Relaxed structures: Ni6In2N

In Ni6In2N, every Ni atom was replaced by Cu, Zn or Pt. Each began in the structure of Ni6In2N, and the atoms and the lattice relaxed within its symmetry.

Ni6In2N (Fm-3m), relaxed in AM05 (VASP):
{"group": "Fm-3m", "cell": {"a": 7.494}, "sites": [["In", "8c", 0.25, 0.25, 0.25], ["N", "4a", 0, 0, 0], ["Ni", "24e", 0, 0, 0.2513]]}

Ni6In2N (Fm-3m), relaxed in r2SCAN+SOC (our DFT code):
{"group": "Fm-3m", "cell": {"a": 7.531}, "sites": [["In", "8c", 0.25, 0.25, 0.25], ["N", "4a", 0, 0, 0], ["Ni", "24e", 0, 0, 0.2511]]}

Ni6In2N (Fm-3m), relaxed in HISS (our DFT code):
{"group": "Fm-3m", "cell": {"a": 7.503}, "sites": [["In", "8c", 0.25, 0.25, 0.25], ["N", "4a", 0, 0, 0], ["Ni", "24e", 0, 0, 0.2482]]}

Cu6In2N (Fm-3m), relaxed in AM05 (VASP):
{"group": "Fm-3m", "cell": {"a": 7.765}, "sites": [["Cu", "24e", 0, 0, 0.2604], ["In", "8c", 0.25, 0.25, 0.25], ["N", "4a", 0, 0, 0]]}

Cu6In2N (Fm-3m), relaxed in SOGGA (VASP):
{"group": "Fm-3m", "cell": {"a": 7.737}, "sites": [["Cu", "24e", 0, 0, 0.2606], ["In", "8c", 0.25, 0.25, 0.25], ["N", "4a", 0, 0, 0]]}

Cu6In2N (Fm-3m), relaxed in r2SCAN+SOC (our DFT code):
{"group": "Fm-3m", "cell": {"a": 7.804}, "sites": [["Cu", "24e", 0, 0, 0.2609], ["In", "8c", 0.25, 0.25, 0.25], ["N", "4a", 0, 0, 0]]}

Cu6In2N (Fm-3m), relaxed in HSE06 (our DFT code):
{"group": "Fm-3m", "cell": {"a": 7.881}, "sites": [["Cu", "24e", 0, 0, 0.2581], ["In", "8c", 0.25, 0.25, 0.25], ["N", "4a", 0, 0, 0]]}

Cu6In2N (Fm-3m), relaxed in HISS (our DFT code):
{"group": "Fm-3m", "cell": {"a": 7.86}, "sites": [["Cu", "24e", 0, 0, 0.2573], ["In", "8c", 0.25, 0.25, 0.25], ["N", "4a", 0, 0, 0]]}

Zn6In2N (Fm-3m), relaxed in PBEsol (our DFT code):
{"group": "Fm-3m", "cell": {"a": 8.223}, "sites": [["In", "8c", 0.25, 0.25, 0.25], ["N", "4a", 0, 0, 0], ["Zn", "24e", 0, 0, 0.2657]]}

Zn6In2N (Fm-3m), relaxed in AM05 (VASP):
{"group": "Fm-3m", "cell": {"a": 8.228}, "sites": [["In", "8c", 0.25, 0.25, 0.25], ["N", "4a", 0, 0, 0], ["Zn", "24e", 0, 0, 0.2656]]}

Zn6In2N (Fm-3m), relaxed in SOGGA (VASP):
{"group": "Fm-3m", "cell": {"a": 8.19}, "sites": [["In", "8c", 0.25, 0.25, 0.25], ["N", "4a", 0, 0, 0], ["Zn", "24e", 0, 0, 0.2659]]}

Zn6In2N (Fm-3m), relaxed in r2SCAN+SOC (our DFT code):
{"group": "Fm-3m", "cell": {"a": 8.263}, "sites": [["In", "8c", 0.25, 0.25, 0.25], ["N", "4a", 0, 0, 0], ["Zn", "24e", 0, 0, 0.2655]]}

Zn6In2N (Fm-3m), relaxed in HSE06 (our DFT code):
{"group": "Fm-3m", "cell": {"a": 8.356}, "sites": [["In", "8c", 0.25, 0.25, 0.25], ["N", "4a", 0, 0, 0], ["Zn", "24e", 0, 0, 0.2628]]}

Zn6In2N (Fm-3m), relaxed in HISS (our DFT code):
{"group": "Fm-3m", "cell": {"a": 8.304}, "sites": [["In", "8c", 0.25, 0.25, 0.25], ["N", "4a", 0, 0, 0], ["Zn", "24e", 0, 0, 0.2628]]}

Pt6In2N (Fm-3m), unstable to distortion according to a learned potential, relaxed in PBEsol (our DFT code):
{"group": "Fm-3m", "cell": {"a": 8.204}, "sites": [["In", "8c", 0.25, 0.25, 0.25], ["N", "4a", 0, 0, 0], ["Pt", "24e", 0, 0, 0.2554]]}

Pt6In2N (Fm-3m), unstable to distortion according to a learned potential, relaxed in AM05 (VASP):
{"group": "Fm-3m", "cell": {"a": 8.188}, "sites": [["In", "8c", 0.25, 0.25, 0.25], ["N", "4a", 0, 0, 0], ["Pt", "24e", 0, 0, 0.2554]]}

Pt6In2N (Fm-3m), unstable to distortion according to a learned potential, relaxed in SOGGA (VASP):
{"group": "Fm-3m", "cell": {"a": 8.171}, "sites": [["In", "8c", 0.25, 0.25, 0.25], ["N", "4a", 0, 0, 0], ["Pt", "24e", 0, 0, 0.2555]]}

Pt6In2N (Fm-3m), unstable to distortion according to a learned potential, relaxed in r2SCAN+SOC (our DFT code):
{"group": "Fm-3m", "cell": {"a": 8.251}, "sites": [["In", "8c", 0.25, 0.25, 0.25], ["N", "4a", 0, 0, 0], ["Pt", "24e", 0, 0, 0.2558]]}

Pt6In2N (Fm-3m), unstable to distortion according to a learned potential, relaxed in HSE06 (our DFT code):
{"group": "Fm-3m", "cell": {"a": 8.233}, "sites": [["In", "8c", 0.25, 0.25, 0.25], ["N", "4a", 0, 0, 0], ["Pt", "24e", 0, 0, 0.2533]]}

Pt6In2N (Fm-3m), unstable to distortion according to a learned potential, relaxed in HISS (our DFT code):
{"group": "Fm-3m", "cell": {"a": 8.205}, "sites": [["In", "8c", 0.25, 0.25, 0.25], ["N", "4a", 0, 0, 0], ["Pt", "24e", 0, 0, 0.2525]]}

Cu6In2N (Fm-3m), held on the lattice of Ni6In2N, relaxed in r2SCAN (our DFT code):
{"group": "Fm-3m", "cell": {"a": 7.531}, "sites": [["Cu", "24e", 0, 0, 0.2627], ["In", "8c", 0.25, 0.25, 0.25], ["N", "4a", 0, 0, 0]]}

Cu6In2N (Fm-3m), held on the lattice of Ni6In2N, relaxed in PBEsol (our DFT code):
{"group": "Fm-3m", "cell": {"a": 7.5}, "sites": [["Cu", "24e", 0, 0, 0.2624], ["In", "8c", 0.25, 0.25, 0.25], ["N", "4a", 0, 0, 0]]}

Cu6In2N (Fm-3m), held on the lattice of Ni6In2N, relaxed in AM05 (VASP):
{"group": "Fm-3m", "cell": {"a": 7.494}, "sites": [["Cu", "24e", 0, 0, 0.2623], ["In", "8c", 0.25, 0.25, 0.25], ["N", "4a", 0, 0, 0]]}

Cu6In2N (Fm-3m), held on the lattice of Ni6In2N, relaxed in SOGGA (VASP):
{"group": "Fm-3m", "cell": {"a": 7.479}, "sites": [["Cu", "24e", 0, 0, 0.2623], ["In", "8c", 0.25, 0.25, 0.25], ["N", "4a", 0, 0, 0]]}

Cu6In2N (Fm-3m), held on the lattice of Ni6In2N, relaxed in r2SCAN+SOC (our DFT code):
{"group": "Fm-3m", "cell": {"a": 7.531}, "sites": [["Cu", "24e", 0, 0, 0.2627], ["In", "8c", 0.25, 0.25, 0.25], ["N", "4a", 0, 0, 0]]}

Cu6In2N (Fm-3m), held on the lattice of Ni6In2N, relaxed in HSE06 (our DFT code):
{"group": "Fm-3m", "cell": {"a": 7.537}, "sites": [["Cu", "24e", 0, 0, 0.2613], ["In", "8c", 0.25, 0.25, 0.25], ["N", "4a", 0, 0, 0]]}

Cu6In2N (Fm-3m), held on the lattice of Ni6In2N, relaxed in HISS (our DFT code):
{"group": "Fm-3m", "cell": {"a": 7.504}, "sites": [["Cu", "24e", 0, 0, 0.2609], ["In", "8c", 0.25, 0.25, 0.25], ["N", "4a", 0, 0, 0]]}
